Relaxed structures: HfTiGe2

In HfTiGe2, every Ti atom was replaced by V or Nb. Each began in the structure of HfTiGe2, and the atoms and the lattice relaxed within its symmetry.

HfVGe2 (R-3m), held on the lattice of HfTiGe2, spin-polarized, relaxed in PBE (VASP):
{"group": "R-3m", "cell": {"a": 3.783, "c": 18.169}, "sites": [["Ge", "6c", 0, 0, 0.2581], ["Hf", "3b", 0, 0, 0.5], ["V", "3a", 0, 0, 0]]}
